Relaxed structures: Hf2Mo3Ge4

Films of Hf2Mo3Ge4 were cut with (010) or (100) faces. Each has the bulk's composition, and bare surfaces. Indices refer to the conventional cell of the ordered crystal (P21/c). The in-plane lattice was held at the bulk's, and all atoms relaxed.

Hf2Mo3Ge4 (P21/c), relaxed in PBEsol:
{"group": "P2_1/c", "cell": {"a": 6.798, "b": 6.803, "c": 6.674, "beta": 109.91}, "sites": [["Ge", "4e", 0.0003, 0.1386, 0.6365], ["Ge", "4e", 0.4109, 0.5422, 0.6474], ["Hf", "4e", 0.3101, 0.1679, 0.447], ["Mo", "2a", 0, 0, 0], ["Mo", "4e", 0.2588, 0.6573, 0.2507]]}

Hf2Mo3Ge4 (P21/c), relaxed in r2SCAN+D3(BJ):
{"group": "P2_1/c", "cell": {"a": 6.81, "b": 6.81, "c": 6.674, "beta": 109.84}, "sites": [["Ge", "4e", 0.0005, 0.6382, 0.8642], ["Ge", "4e", 0.4114, 0.5426, 0.6476], ["Hf", "4e", 0.3095, 0.1684, 0.4462], ["Mo", "2a", 0, 0, 0], ["Mo", "4e", 0.2596, 0.6572, 0.2506]]}

The (010) surface of Hf2Mo3Ge4 (P21/c), 10.2 Å film, relaxed in r2SCAN:
27
Lattice="6.7056 0.0006 0 -2.3254 6.4349 0 0 0 22.0875" pbc="T T F"
Ge 2.049 6.316 6.643
Mo -0.31 5.107 6.718
Hf 2.263 1.765 6.759
Ge 4.155 3.763 6.941
Ge -0.111 2.64 7.568
Mo -2.297 6.363 7.696
Hf 2.107 4.335 8.748
Ge 0.186 6.395 8.714
Mo 4.456 1.647 8.782
Hf -1.292 4.298 9.725
Mo 1.031 1.738 9.802
Ge 3.476 6.362 10.152
Ge 3.37 2.634 10.793
Mo 3.353 0 11.044
Ge 1.01 3.801 11.294
Ge 0.905 0.073 11.935
Mo 3.349 4.698 12.285
Hf 5.672 2.138 12.363
Hf 2.273 2.1 13.34
Mo -0.075 4.789 13.305
Ge 4.194 0.04 13.374
Mo 6.678 0.073 14.392
Ge 4.492 3.795 14.52
Ge 0.226 2.672 15.146
Hf 2.117 4.671 15.329
Ge 2.332 0.12 15.444
Mo 4.69 1.329 15.369

The (010) surface of Hf2Mo3Ge4 (P21/c), 10.2 Å film, relaxed in PBEsol:
27
Lattice="6.6737 0 0 -2.3149 6.3919 0 0 0 22.0875" pbc="T T F"
Mo -0.287 5.07 6.732
Ge 2.062 6.269 6.657
Hf 2.261 1.746 6.779
Ge 4.148 3.75 6.968
Ge -0.103 2.628 7.594
Mo -2.272 6.33 7.72
Ge 0.198 6.348 8.724
Mo 4.445 1.638 8.782
Hf 2.106 4.298 8.761
Mo 1.031 1.713 9.82
Hf -1.287 4.28 9.754
Ge 3.452 6.321 10.156
Ge 3.359 2.613 10.795
Mo 3.337 0 11.044
Ge 0.999 3.779 11.292
Ge 0.906 0.071 11.932
Hf 5.646 2.112 12.333
Mo 3.328 4.679 12.267
Hf 2.253 2.094 13.326
Mo -0.086 4.754 13.305
Ge 4.161 0.044 13.363
Mo 6.631 0.062 14.367
Ge 4.462 3.764 14.493
Ge 0.211 2.642 15.12
Hf 2.098 4.646 15.308
Ge 2.297 0.123 15.43
Mo 4.645 1.322 15.355

The (010) surface of Hf2Mo3Ge4 (P21/c), 10.2 Å film, relaxed in r2SCAN+D3(BJ):
27
Lattice="6.6742 0.0022 0 -2.3129 6.4051 0 0 0 22.0875" pbc="T T F"
Ge 2.052 6.287 6.643
Mo -0.296 5.083 6.715
Hf 2.255 1.758 6.756
Ge 4.142 3.748 6.946
Ge -0.107 2.633 7.579
Mo -2.281 6.336 7.704
Ge 0.192 6.365 8.714
Mo 4.438 1.642 8.786
Hf 2.107 4.317 8.754
Hf -1.281 4.281 9.738
Mo 1.027 1.727 9.807
Ge 3.461 6.335 10.157
Ge 3.355 2.624 10.794
Mo 3.337 0.001 11.044
Ge 1.006 3.783 11.294
Ge 0.9 0.072 11.931
Hf 5.642 2.127 12.349
Mo 3.335 4.681 12.28
Hf 2.255 2.091 13.333
Mo -0.077 4.766 13.302
Ge 4.169 0.043 13.373
Mo 6.642 0.071 14.383
Ge 4.468 3.774 14.509
Ge 0.219 2.66 15.142
Hf 2.106 4.65 15.332
Ge 2.31 0.12 15.444
Mo 4.657 1.324 15.372

The (100) surface of Hf2Mo3Ge4 (P21/c), 12.8 Å film, relaxed in r2SCAN:
36
Lattice="6.8396 0 0 0 6.7056 0 0 0 24.6451" pbc="T T F"
Ge 6.673 2.293 6.424
Ge 3.586 5.646 6.424
Hf 2.272 1.241 7.25
Hf 1.148 4.594 7.25
Mo 5.734 0.104 7.429
Mo 4.525 3.457 7.429
Ge 4.414 1.451 9.042
Ge 5.846 4.803 9.042
Ge 2.537 3.265 9.115
Ge 0.883 6.618 9.115
Mo 0.024 2.368 9.169
Mo 3.396 5.721 9.169
Mo 2.396 1.258 10.742
Mo 1.024 4.611 10.742
Hf 5.664 0.058 11.093
Hf 4.595 3.41 11.093
Ge 0.328 2.272 11.776
Ge 3.092 5.625 11.776
Ge 3.748 1.353 12.869
Ge 6.511 4.706 12.869
Hf 1.175 0.215 13.552
Hf 2.245 3.567 13.552
Mo 5.816 2.367 13.903
Mo 4.444 5.72 13.903
Ge 5.957 0.36 15.53
Mo 3.444 1.257 15.477
Ge 4.303 3.713 15.53
Mo 6.815 4.61 15.477
Ge 0.994 2.174 15.603
Ge 2.426 5.527 15.603
Mo 1.105 0.169 17.216
Mo 2.314 3.521 17.216
Hf 5.692 2.384 17.395
Hf 4.568 5.737 17.395
Ge 3.254 1.332 18.221
Ge 0.166 4.685 18.221

The (100) surface of Hf2Mo3Ge4 (P21/c), 12.8 Å film, relaxed in PBEsol:
36
Lattice="6.8031 0 0 0 6.6737 0 0 0 24.6451" pbc="T T F"
Ge 6.64 2.264 6.463
Ge 3.564 5.601 6.463
Hf 2.282 1.231 7.279
Hf 1.12 4.568 7.279
Mo 5.687 0.094 7.464
Mo 4.518 3.431 7.464
Ge 4.397 1.44 9.085
Ge 2.524 3.251 9.125
Ge 5.808 4.776 9.085
Ge 0.877 6.588 9.125
Mo 0.031 2.357 9.187
Mo 3.371 5.694 9.187
Mo 2.368 1.248 10.748
Mo 1.034 4.585 10.748
Hf 5.639 0.057 11.116
Hf 4.566 3.394 11.116
Ge 0.319 2.267 11.779
Ge 3.083 5.604 11.779
Ge 3.72 1.341 12.866
Ge 6.484 4.677 12.866
Hf 1.164 0.214 13.529
Hf 2.237 3.551 13.529
Mo 5.769 2.36 13.897
Mo 4.435 5.696 13.897
Ge 5.926 0.357 15.52
Mo 3.432 1.251 15.458
Ge 4.279 3.694 15.52
Mo 6.772 4.588 15.458
Ge 0.995 2.168 15.56
Ge 2.407 5.505 15.56
Mo 1.116 0.177 17.181
Mo 2.285 3.514 17.181
Hf 5.683 2.377 17.366
Hf 4.522 5.713 17.366
Ge 3.239 1.343 18.182
Ge 0.163 4.68 18.182

The (100) surface of Hf2Mo3Ge4 (P21/c), 12.8 Å film, relaxed in r2SCAN+D3(BJ):
36
Lattice="6.8097 0 0 0 6.6742 0 0 0 24.6451" pbc="T T F"
Ge 6.643 2.282 6.428
Ge 3.571 5.619 6.428
Hf 2.265 1.236 7.257
Hf 1.139 4.573 7.257
Mo 5.707 0.104 7.439
Mo 4.508 3.441 7.439
Ge 4.393 1.444 9.058
Ge 2.525 3.249 9.122
Ge 5.822 4.781 9.058
Ge 0.879 6.586 9.122
Mo 0.023 2.357 9.175
Mo 3.382 5.694 9.175
Mo 2.379 1.251 10.749
Mo 1.026 4.588 10.749
Hf 5.641 0.06 11.102
Hf 4.574 3.397 11.102
Ge 0.323 2.264 11.778
Ge 3.082 5.601 11.778
Ge 3.728 1.344 12.867
Ge 6.486 4.681 12.867
Hf 1.169 0.211 13.543
Hf 2.236 3.548 13.543
Mo 5.784 2.357 13.896
Mo 4.431 5.694 13.896
Ge 5.93 0.359 15.523
Mo 3.428 1.251 15.47
Ge 4.284 3.696 15.523
Mo 6.787 4.588 15.47
Ge 0.988 2.164 15.587
Ge 2.417 5.501 15.587
Mo 1.103 0.167 17.206
Mo 2.302 3.504 17.206
Hf 5.67 2.372 17.388
Hf 4.544 5.709 17.388
Ge 3.239 1.326 18.217
Ge 0.166 4.663 18.217
